Relaxed structures: MgVI4

One point defect at a time was put into a sheet of MgVI4: I vacancy (next to 1 Mg and 2 V); I vacancy (next to 2 Mg and 1 V); I-on-V antisite. The perfect cell has 36 atoms. Its lattice was held, and the atoms relaxed.

A sheet of MgVI4, spin-polarized, relaxed in HSE06:
36
Lattice="0 -14.3238 0 12.4341 7.1619 0 0 0 16.3386" pbc="T T F"
I 2.072 -8.392 6.526
I 6.217 -8.392 6.526
I 2.072 -1.23 6.526
I 6.217 -1.23 6.526
I 10.362 -1.23 6.526
I 10.362 5.932 6.526
I 0 -11.899 6.557
I 4.145 -11.899 6.557
I 0 -4.738 6.557
I 4.145 -4.738 6.557
I 8.289 -4.738 6.557
I 8.289 2.424 6.557
V 2.072 -10.743 8.169
Mg 0 -7.162 8.169
Mg 4.145 -7.162 8.169
Mg 8.289 -7.162 8.169
V 2.072 -3.581 8.169
V 6.217 -3.581 8.169
V 10.362 -3.581 8.169
Mg 0 0 8.169
Mg 4.145 0 8.169
Mg 8.289 0 8.169
V 6.217 3.581 8.169
V 10.362 3.581 8.169
I 2.072 -13.094 9.812
I 0 -9.586 9.782
I 4.145 -9.586 9.782
I 2.072 -5.932 9.812
I 6.217 -5.932 9.812
I 10.362 -5.932 9.812
I 0 -2.424 9.782
I 4.145 -2.424 9.782
I 8.289 -2.424 9.782
I 6.217 1.23 9.812
I 10.362 1.23 9.812
I 8.289 4.738 9.782

A sheet of MgVI4, spin-polarized, relaxed in PBEsol:
36
Lattice="0 -14.0731 0 12.2291 7.0365 0 0 0 16.3386" pbc="T T F"
I 2.038 -8.28 6.531
I 6.115 -8.28 6.531
I 2.038 -1.243 6.531
I 6.115 -1.243 6.531
I 10.191 -1.243 6.531
I 10.191 5.794 6.531
I 0 -11.657 6.59
I 4.076 -11.657 6.59
I 0 -4.621 6.59
I 4.076 -4.621 6.59
I 8.153 -4.621 6.59
I 8.153 2.416 6.59
V 2.038 -10.555 8.169
Mg 0 -7.037 8.169
Mg 4.076 -7.037 8.169
Mg 8.153 -7.037 8.169
V 2.038 -3.518 8.169
V 6.115 -3.518 8.169
V 10.191 -3.518 8.169
Mg 0 0 8.169
Mg 4.076 0 8.169
Mg 8.153 0 8.169
V 6.115 3.518 8.169
V 10.191 3.518 8.169
I 0 -9.452 9.749
I 4.076 -9.452 9.749
I 0 -2.416 9.749
I 4.076 -2.416 9.749
I 8.153 -2.416 9.749
I 8.153 4.621 9.749
I 2.038 -12.83 9.808
I 2.038 -5.794 9.808
I 6.115 -5.794 9.808
I 10.191 -5.794 9.808
I 6.115 1.243 9.808
I 10.191 1.243 9.808

A sheet of MgVI4, spin-polarized, relaxed in r2SCAN:
36
Lattice="0 -14.3375 0 12.4458 7.1688 0 0 0 16.3386" pbc="T T F"
I 2.074 -8.404 6.52
I 6.223 -8.404 6.52
I 2.074 -1.235 6.52
I 6.223 -1.235 6.52
I 10.371 -1.235 6.52
I 10.371 5.934 6.52
I 0 -11.907 6.554
I 4.149 -11.907 6.554
I 0 -4.738 6.554
I 4.149 -4.738 6.554
I 8.297 -4.738 6.554
I 8.297 2.43 6.554
V 2.074 -10.753 8.169
Mg 0 -7.169 8.169
Mg 4.149 -7.169 8.169
Mg 8.297 -7.169 8.169
V 2.074 -3.584 8.169
V 6.223 -3.584 8.169
V 10.371 -3.584 8.169
Mg 0 0 8.169
Mg 4.149 0 8.169
Mg 8.297 0 8.169
V 6.223 3.584 8.169
V 10.371 3.584 8.169
I 2.074 -13.102 9.819
I 0 -9.599 9.785
I 4.149 -9.599 9.785
I 2.074 -5.934 9.819
I 6.223 -5.934 9.819
I 10.371 -5.934 9.819
I 0 -2.43 9.785
I 4.149 -2.43 9.785
I 8.297 -2.43 9.785
I 6.223 1.235 9.819
I 10.371 1.235 9.819
I 8.297 4.738 9.785

A neutral I vacancy (next to 1 Mg and 2 V) in a sheet of MgVI4, 36-atom cell, spin-polarized, relaxed in HSE06:
35
Lattice="0 -14.3238 0 12.4341 7.1619 0 0 0 16.3386" pbc="T T F"
I 2.022 -8.433 6.533
I 6.219 -8.387 6.488
I 4.147 -4.734 6.53
I 10.412 -1.271 6.533
I 2.017 -1.178 6.548
I 6.215 -1.225 6.488
I 8.287 2.428 6.53
I 10.417 5.984 6.548
I 4.042 -11.891 6.567
I 0 -4.733 6.551
I 8.392 -4.729 6.567
V 6.189 -10.741 8.13
Mg 4.138 -7.184 8.133
Mg 8.287 -7.144 8.149
V 6.245 -3.579 8.13
Mg 4.147 0.018 8.149
Mg 8.297 -0.022 8.133
Mg 0 -7.168 8.175
V 2.076 -3.583 8.154
V 10.358 3.579 8.154
V 1.986 -10.722 8.252
V 10.448 -3.56 8.252
Mg 0 -0.102 8.332
I 4.153 -2.419 9.742
I 8.281 4.743 9.742
I 2.036 -13.1 9.825
I 4.168 -9.569 9.777
I 2.09 -5.932 9.79
I 6.225 -5.924 9.776
I 10.398 -5.938 9.825
I 0 -2.505 9.838
I 8.266 -2.407 9.777
I 6.209 1.238 9.776
I 10.344 1.23 9.79
I 0 -9.549 9.868

A neutral I vacancy (next to 1 Mg and 2 V) in a sheet of MgVI4, 36-atom cell, spin-polarized, relaxed in PBEsol:
35
Lattice="0 -14.0731 0 12.2291 7.0365 0 0 0 16.3386" pbc="T T F"
I 1.999 -8.323 6.532
I 6.12 -8.276 6.499
I 10.23 -1.287 6.532
I 1.995 -1.198 6.548
I 6.109 -1.24 6.499
I 10.234 5.839 6.548
I 4.006 -11.644 6.606
I 0 -4.619 6.579
I 4.072 -4.617 6.569
I 8.223 -4.608 6.606
I 8.157 2.42 6.569
V 6.104 -10.552 8.142
Mg 4.073 -7.057 8.137
V 6.126 -3.515 8.142
Mg 8.156 -0.02 8.137
Mg 0 -7.043 8.162
Mg 8.143 -7.022 8.156
V 2.036 -3.518 8.157
Mg 4.086 0.015 8.156
V 10.193 3.519 8.157
V 2.017 -10.519 8.259
V 10.212 -3.482 8.259
Mg 0 -0.095 8.302
I 4.072 -2.409 9.722
I 8.157 4.627 9.722
I 2.007 -12.834 9.806
I 0 -9.441 9.785
I 4.129 -9.423 9.768
I 2.051 -5.799 9.784
I 6.115 -5.785 9.781
I 10.222 -5.797 9.806
I 0 -2.487 9.799
I 8.1 -2.387 9.768
I 10.178 1.238 9.784
I 6.114 1.251 9.781

A neutral I vacancy (next to 1 Mg and 2 V) in a sheet of MgVI4, 36-atom cell, spin-polarized, relaxed in r2SCAN:
35
Lattice="0 -14.3375 0 12.4458 7.1688 0 0 0 16.3386" pbc="T T F"
I 2.035 -8.436 6.519
I 6.228 -8.398 6.484
I 0 -4.734 6.55
I 4.149 -4.734 6.532
I 10.411 -1.267 6.519
I 2.021 -1.19 6.542
I 6.217 -1.229 6.484
I 8.297 2.435 6.532
I 10.425 5.979 6.542
I 4.065 -11.895 6.56
I 8.38 -4.726 6.56
V 6.202 -10.748 8.137
Mg 4.146 -7.19 8.139
Mg 8.293 -7.149 8.148
V 6.244 -3.579 8.137
Mg 4.152 0.02 8.148
Mg 8.299 -0.021 8.139
V 2.02 -10.719 8.244
Mg 0 -7.178 8.165
V 2.077 -3.591 8.16
V 10.426 -3.55 8.244
V 10.368 3.578 8.16
Mg 0 -0.138 8.339
I 2.031 -13.104 9.81
I 0 -9.575 9.837
I 4.188 -9.574 9.793
I 2.091 -5.94 9.798
I 6.233 -5.923 9.787
I 10.414 -5.935 9.81
I 4.149 -2.423 9.751
I 8.257 -2.405 9.793
I 6.212 1.246 9.787
I 10.355 1.229 9.798
I 8.297 4.746 9.751
I 0 -2.523 9.854

A neutral I vacancy (next to 2 Mg and 1 V) in a sheet of MgVI4, 36-atom cell, spin-polarized, relaxed in HSE06:
35
Lattice="0 -14.3238 0 12.4341 7.1619 0 0 0 16.3386" pbc="T T F"
I 6.161 -8.384 6.533
I 8.298 -4.737 6.541
I 2.072 -1.254 6.487
I 6.202 -1.235 6.503
I 10.418 -1.222 6.533
I 8.28 2.425 6.541
I 10.377 5.927 6.503
I 0.032 -11.819 6.566
I 4.113 -11.819 6.566
I 0.021 -4.836 6.565
I 4.123 -4.836 6.565
Mg 0.039 -14.282 8.139
Mg 8.312 -7.16 8.143
V 2.072 -3.603 8.144
V 6.212 -3.593 8.144
Mg 4.105 0.042 8.139
Mg 8.267 0.002 8.143
V 10.367 3.569 8.144
V 6.207 -10.739 8.17
V 2.072 -10.626 8.232
V 10.371 -3.577 8.17
Mg 4.221 -7.191 8.294
Mg 12.358 -0.029 8.294
I 0.003 -2.439 9.738
I 4.141 -2.439 9.738
I 4.176 -9.57 9.841
I 2.072 -5.975 9.788
I 6.265 -5.91 9.839
I 10.374 -5.936 9.792
I 8.277 -2.416 9.752
I 12.402 -2.408 9.841
I 2.072 1.172 9.827
I 6.205 1.226 9.792
I 10.313 1.252 9.839
I 8.302 4.746 9.752

A neutral I vacancy (next to 2 Mg and 1 V) in a sheet of MgVI4, 36-atom cell, spin-polarized, relaxed in PBEsol:
35
Lattice="0 -14.0731 0 12.2291 7.0365 0 0 0 16.3386" pbc="T T F"
I 6.056 -8.273 6.531
I 2.038 -1.264 6.5
I 6.101 -1.248 6.51
I 10.25 -1.236 6.531
I 10.205 5.788 6.51
I 0.047 -11.573 6.61
I 4.03 -11.573 6.61
I 0.021 -4.704 6.594
I 4.056 -4.704 6.594
I 8.166 -4.618 6.57
I 8.14 2.418 6.57
Mg 0.032 -14.037 8.147
Mg 8.165 -7.035 8.14
V 2.038 -3.534 8.149
V 6.109 -3.533 8.143
Mg 4.044 0.036 8.147
Mg 8.14 0.002 8.14
V 10.196 3.504 8.143
V 6.109 -10.548 8.173
V 10.197 -3.511 8.173
V 2.038 -10.479 8.262
Mg 4.122 -7.072 8.264
Mg 12.184 -0.035 8.264
I 0 -2.426 9.709
I 4.077 -2.426 9.709
I 8.138 -2.408 9.721
I 8.167 4.628 9.721
I 4.104 -9.439 9.808
I 2.038 -5.82 9.787
I 6.149 -5.782 9.819
I 10.197 -5.796 9.788
I 12.202 -2.403 9.808
I 2.038 1.171 9.846
I 6.108 1.24 9.788
I 10.157 1.254 9.819

A neutral I vacancy (next to 2 Mg and 1 V) in a sheet of MgVI4, 36-atom cell, spin-polarized, relaxed in r2SCAN:
35
Lattice="0 -14.3375 0 12.4458 7.1688 0 0 0 16.3386" pbc="T T F"
I 6.165 -8.397 6.526
I 8.306 -4.738 6.537
I 2.074 -1.257 6.485
I 6.209 -1.24 6.498
I 10.429 -1.228 6.526
I 8.288 2.431 6.537
I 10.386 5.929 6.498
I 0.034 -11.828 6.564
I 4.115 -11.828 6.564
I 0.022 -4.83 6.56
I 4.126 -4.83 6.56
Mg 0.037 -14.298 8.144
Mg 8.316 -7.167 8.144
V 2.074 -3.604 8.146
V 6.217 -3.596 8.145
Mg 4.111 0.04 8.144
Mg 8.279 0.001 8.144
V 10.377 3.572 8.145
V 6.214 -10.749 8.17
V 2.074 -10.634 8.228
V 10.381 -3.58 8.17
Mg 4.211 -7.2 8.285
Mg 12.383 -0.031 8.285
I 0.002 -2.445 9.745
I 4.146 -2.445 9.745
I 4.177 -9.585 9.841
I 2.074 -5.973 9.797
I 6.264 -5.917 9.84
I 10.382 -5.937 9.799
I 8.285 -2.424 9.757
I 12.417 -2.416 9.841
I 2.074 1.181 9.835
I 6.213 1.232 9.799
I 10.331 1.252 9.84
I 8.309 4.745 9.757

A neutral I-on-V antisite in a sheet of MgVI4, 36-atom cell, spin-polarized, relaxed in HSE06:
36
Lattice="0 -14.3238 0 12.4341 7.1619 0 0 0 16.3386" pbc="T T F"
I 2.072 -7.815 5.951
I 6.28 -8.432 6.441
I 10.299 -1.27 6.441
I 8.246 -4.737 6.53
I 4.176 -4.56 6.466
I 8.333 2.425 6.53
I 12.402 2.602 6.466
I 12.202 -4.862 6.605
I 6.173 -1.175 6.634
I 4.377 2.3 6.605
I 10.406 5.986 6.634
I 2.072 -1.123 6.709
Mg 0.05 -7.097 7.82
Mg 4.095 -7.097 7.82
I 2.072 -10.743 8.169
Mg 8.289 -7.162 8.169
V 2.072 -3.581 8.169
V 6.206 -3.581 8.169
V 10.248 -3.581 8.169
Mg 8.289 0 8.169
V 6.331 3.581 8.169
V 10.373 3.581 8.169
Mg 0.05 -0.065 8.518
Mg 4.095 -0.065 8.518
I 2.072 -6.039 9.63
I 4.377 -9.462 9.734
I 6.173 -5.986 9.705
I 12.202 -2.3 9.734
I 10.406 1.175 9.705
I 8.246 -2.425 9.809
I 8.333 4.737 9.809
I 10.299 -5.892 9.898
I 4.176 -2.602 9.873
I 6.28 1.27 9.898
I 12.402 4.56 9.873
I 2.072 0.653 10.388

A neutral I-on-V antisite in a sheet of MgVI4, 36-atom cell, spin-polarized, relaxed in PBEsol:
36
Lattice="0 -14.0731 0 12.2291 7.0365 0 0 0 16.3386" pbc="T T F"
I 2.038 -7.672 5.876
I 6.247 -8.338 6.444
I 10.059 -1.302 6.444
I 7.971 -4.63 6.535
I 0.009 -4.506 6.542
I 4.067 -4.506 6.542
I 8.334 2.407 6.535
I 11.697 -4.754 6.569
I 4.609 2.283 6.569
I 6.047 -1.208 6.651
I 2.038 -1.1 6.719
I 10.259 5.828 6.651
Mg 0.088 -7.186 7.874
Mg 3.989 -7.186 7.874
I 2.038 -10.555 8.169
Mg 8.153 -7.037 8.169
V 2.038 -3.518 8.169
V 6.046 -3.518 8.169
V 9.923 -3.518 8.169
Mg 8.153 0 8.169
V 6.383 3.518 8.169
V 10.259 3.518 8.169
Mg 0.088 -13.923 8.464
Mg 3.989 0.15 8.464
I 2.038 -5.937 9.619
I 6.047 -5.828 9.688
I 10.259 1.208 9.688
I 4.609 -9.319 9.77
I 0.009 -2.531 9.797
I 4.067 -2.531 9.797
I 7.971 -2.407 9.804
I 11.697 -2.283 9.77
I 8.334 4.63 9.804
I 10.059 -5.735 9.894
I 6.247 1.302 9.894
I 2.038 0.636 10.462

A neutral I-on-V antisite in a sheet of MgVI4, 36-atom cell, spin-polarized, relaxed in r2SCAN:
36
Lattice="0 -14.3375 0 12.4458 7.1688 0 0 0 16.3386" pbc="T T F"
I 2.074 -7.828 5.929
I 6.289 -8.447 6.436
I 10.305 -1.278 6.436
I 8.244 -4.734 6.529
I 4.178 -4.573 6.47
I 8.351 2.435 6.529
I 12.416 2.596 6.47
I 12.157 -4.869 6.58
I 6.184 -1.188 6.625
I 4.437 2.3 6.58
I 10.41 5.981 6.625
I 2.074 -1.118 6.701
Mg 0.058 -7.128 7.828
Mg 4.09 -7.128 7.828
I 2.074 -10.753 8.169
Mg 8.297 -7.169 8.169
V 2.074 -3.584 8.169
V 6.204 -3.584 8.169
V 10.251 -3.584 8.169
Mg 8.297 0 8.169
V 6.344 3.584 8.169
V 10.391 3.584 8.169
Mg 0.058 -0.04 8.511
Mg 4.09 -0.04 8.511
I 2.074 -6.051 9.637
I 6.184 -5.981 9.713
I 10.41 1.188 9.713
I 4.437 -9.469 9.758
I 8.244 -2.435 9.809
I 12.157 -2.3 9.758
I 8.351 4.734 9.809
I 10.305 -5.891 9.903
I 4.178 -2.596 9.868
I 6.289 1.278 9.903
I 12.416 4.573 9.868
I 2.074 0.659 10.409
